Relaxed structures: GaPOS3

In GaPOS3, every Ga atom was replaced by Al or In. Each began in the structure of GaPOS3, and the atoms and the lattice relaxed within its symmetry.

GaPOS3 (P1), relaxed in LDA (GPAW):
6
Lattice="5.0784 -0.0047 -0.0466 -0.148 5.4741 -0.0135 -2.3049 -2.7235 4.2537" pbc="T T T"
S 1.512 1.331 1.078
O 3.598 4.738 1.072
P 2.743 0.003 2.012
S 1.486 -1.31 2.932
S -1.164 1.132 3.32
Ga 2.634 2.761 4.167

GaPOS3 (P1), relaxed in B3PW91 (VASP):
6
Lattice="5.341 0.0067 0.0016 -0.1432 5.7525 -0.0092 -2.3902 -2.8631 4.2416" pbc="T T T"
O 3.957 -0.614 1.115
S 1.579 1.258 1.11
P 2.907 0.023 2.041
S 1.749 -1.391 2.939
S -1.341 1.196 3.317
Ga -2.378 -2.849 4.231

GaPOS3 (P1), relaxed in HSE06 (VASP):
6
Lattice="5.3039 0.0044 -0.0082 -0.1447 5.7134 -0.0103 -2.3801 -2.8436 4.2369" pbc="T T T"
O 3.927 -0.623 1.105
S 1.567 1.261 1.104
P 2.884 0.02 2.032
S 1.718 -1.38 2.929
S -1.323 1.189 3.311
Ga -2.371 -2.833 4.227

AlPOS3 (P1), relaxed in PBEsol (Quantum ESPRESSO):
6
Lattice="5.2293 0.0112 -0.0428 -0.1352 5.6377 -0.0067 -2.3781 -2.8072 4.1945" pbc="T T T"
Al 5.062 5.62 -0.01
O 3.887 -0.611 1.044
S 1.539 1.286 1.023
P 2.83 0.032 1.991
S 1.646 -1.376 2.871
S -1.279 1.186 3.305

AlPOS3 (P1), relaxed in LDA (GPAW):
6
Lattice="5.1117 -0.0032 -0.0613 -0.1474 5.5179 -0.006 -2.3325 -2.741 4.1969" pbc="T T T"
Al 4.932 5.48 -0.036
O 3.797 -0.646 1.029
S 1.502 1.299 1.013
P 2.755 0.022 1.982
S 1.551 -1.354 2.865
S -1.216 1.167 3.308

AlPOS3 (P1), relaxed in B3PW91 (VASP):
6
Lattice="5.3404 0.0046 -0.0119 -0.1453 5.7661 -0.0025 -2.3998 -2.8642 4.2099" pbc="T T T"
Al 5.309 -0.018 0.033
O 3.983 -0.539 1.077
S 1.57 1.233 1.053
P 2.901 0.036 2.022
S 1.79 -1.427 2.882
S -1.379 1.216 3.325

AlPOS3 (P1), relaxed in HSE06 (VASP):
6
Lattice="5.3068 0.0028 -0.0199 -0.1464 5.731 -0.0042 -2.3902 -2.8474 4.205" pbc="T T T"
Al 5.275 -0.022 0.022
O 3.953 -0.552 1.069
S 1.56 1.237 1.05
P 2.88 0.033 2.013
S 1.76 -1.416 2.875
S -1.359 1.208 3.317

InPOS3 (P1), relaxed in PBEsol (Quantum ESPRESSO):
6
Lattice="5.3668 -0.0248 -0.0548 -0.1777 5.7991 -0.0217 -2.4295 -2.8819 4.3831" pbc="T T T"
O 3.852 -0.764 1.131
S 1.701 1.394 1.159
P 2.891 -0.004 2.066
S 1.583 -1.295 2.972
S -1.265 1.06 3.43
In 2.79 2.915 4.238

InPOS3 (P1), relaxed in LDA (GPAW):
6
Lattice="5.1642 -0.0739 -0.0831 -0.2245 5.6262 -0.0166 -2.3338 -2.7695 4.4148" pbc="T T T"
O 3.715 -0.811 1.126
S 1.638 1.396 1.148
P 2.768 -0.029 2.066
S 1.442 -1.292 2.965
S -1.18 1.048 3.473
In 2.623 2.798 4.231

InPOS3 (P1), relaxed in B3PW91 (VASP):
6
Lattice="5.5219 -0.0371 -0.0265 -0.1956 5.9583 -0.0082 -2.4698 -2.9445 4.4117" pbc="T T T"
O 3.984 -0.677 1.166
S 1.733 1.336 1.203
P 2.985 0.003 2.103
S 1.754 -1.364 2.987
S -1.392 1.111 3.459
In -2.624 3.038 4.341

InPOS3 (P1), relaxed in HSE06 (VASP):
6
Lattice="5.4755 -0.0454 -0.0379 -0.2031 5.9165 -0.0126 -2.4537 -2.9234 4.4085" pbc="T T T"
O 3.945 -0.691 1.154
S 1.719 1.337 1.197
P 2.956 -0.004 2.093
S 1.718 -1.357 2.977
S -1.37 1.101 3.456
In 2.855 2.968 4.292

InPOS3 (P1), held on the lattice of GaPOS3, relaxed in r2SCAN (VASP):
6
Lattice="5.2565 0.0005 -0.0164 -0.1475 5.6638 -0.0126 -2.3634 -2.819 4.2467" pbc="T T T"
S 1.686 1.413 1.141
O 3.604 4.862 1.092
P 2.837 0.008 2.034
S 1.517 -1.203 2.973
S -1.146 1.032 3.283
In -2.47 2.858 4.168

InPOS3 (P1), held on the lattice of GaPOS3, relaxed in PBEsol (Quantum ESPRESSO):
6
Lattice="5.2095 0.0125 -0.0238 -0.1332 5.6043 -0.0125 -2.3547 -2.7951 4.2288" pbc="T T T"
S 1.679 1.445 1.117
O 3.58 4.774 1.08
P 2.808 0.01 2.019
S 1.454 -1.174 2.966
S -1.1 1.009 3.274
In -2.446 2.825 4.152

InPOS3 (P1), held on the lattice of GaPOS3, relaxed in LDA (GPAW):
6
Lattice="5.0805 -0.0031 -0.0464 -0.1464 5.4766 -0.0132 -2.3066 -2.7253 4.2524" pbc="T T T"
S 1.632 1.446 1.109
O 3.48 4.632 1.068
P 2.728 0.002 2.017
S 1.366 -1.169 2.955
S -1.049 0.993 3.301
In 2.659 2.758 4.128

InPOS3 (P1), held on the lattice of GaPOS3, relaxed in B3PW91 (VASP):
6
Lattice="5.3409 0.0069 0.0017 -0.143 5.7518 -0.0093 -2.3901 -2.8629 4.2408" pbc="T T T"
O 3.683 4.996 1.106
S 1.706 1.399 1.152
P 2.888 0.018 2.046
S 1.596 -1.238 2.966
S -1.205 1.043 3.294
In -2.481 2.91 4.168

InPOS3 (P1), held on the lattice of GaPOS3, relaxed in HSE06 (VASP):
6
Lattice="5.3048 0.0033 -0.0086 -0.1459 5.7154 -0.0101 -2.3803 -2.844 4.2387" pbc="T T T"
S 1.694 1.4 1.146
O 3.649 4.952 1.096
P 2.866 0.015 2.037
S 1.569 -1.228 2.958
S -1.189 1.037 3.291
In -2.478 2.888 4.164
